Crystal record: Sc2ZnAl3 (P63/mmc)

The starting structure is a calculated one from the Alexandria database (agm002196009).

Our DFT code relaxed the cell in r2SCAN, with our DFT code's soft PAW datasets, plane waves to 500 eV, Gaussian smearing of 0.1 eV. That geometry also served for the hybrid HSE06 (our DFT code). A copy was also relaxed with PBEsol (our DFT code) and the machine-learned potential MACE-MPA-0.

Computing times, on virtual CPUs of a shared AMD EPYC server
Method | k-points | One run
r2SCAN (our DFT code) | 7×7×4 | 39 s on 1 CPU
r2SCAN (VASP) | 7×7×4 | not given
PBEsol (our DFT code) | 7×7×4 | 30 s on 1 CPU
r2SCAN+rVV10 (our DFT code) | 7×7×4 | 32 s on 1 CPU
HSE06 (our DFT code) | 7×7×4 | 97 s on 6 CPUs
HISS (our DFT code) | 7×7×4 | 84 s on 6 CPUs
MACE-MPA-0 | n/a | under 1 s on 1 CPU
One run is the wall time to compute the 12-atom cell from scratch, at fixed geometry with those k-points, plus any analysis of its bands, orbitals and charges, which differs between methods.

HSE06 tends to make a metal's bands too wide and its moments too large, so a GGA is often nearer to measurement. The density of states is a broadened average over interpolated bands, and can be 20% or more from the value at the Fermi level itself.

Property | Method and value
Formation energy (eV/atom) | r2SCAN gives −0.507, PBEsol gives −0.466, MACE-MPA-0 gives −0.460
Volume per atom (Å³) | r2SCAN gives 17.58, PBEsol gives 17.32, MACE-MPA-0 gives 17.85
Bulk modulus (GPa) | PBEsol gives 91, MACE-MPA-0 gives 92
Density of states within 0.4 eV of E_F (states/eV per atom) | r2SCAN gives 0.64, HSE06 gives 0.55, PBEsol gives 0.70
Shear modulus (GPa) | PBEsol gives 67, MACE-MPA-0 gives 65
Debye temperature from elasticity (K) | PBEsol gives 534, MACE-MPA-0 gives 529
Highest phonon at Γ (cm⁻¹) | PBEsol gives 445, MACE-MPA-0 gives 403

It has no band gap in r2SCAN, and the states at the Fermi level are mainly Sc d. It has none in HSE06 or HISS either.

At 0 K, PBEsol finds no imaginary vibration at the zone centre.

The crystal is hexagonal (P63/mmc). Its primitive cell in extended XYZ format, in Å:
12
Lattice="5.345 0 0 -2.6725 4.6289 0 0 0 8.528" pbc="T T T"
Al 2.673 3.053 2.132
Al 0 1.576 6.396
Al -1.308 3.841 6.396
Al 3.981 0.788 2.132
Al 1.364 0.788 2.132
Al 1.308 3.841 6.396
Sc 0 3.086 0.589
Sc 2.673 1.543 7.939
Sc 2.673 1.543 4.853
Sc 0 3.086 3.675
Zn 0 0 0
Zn 0 0 4.264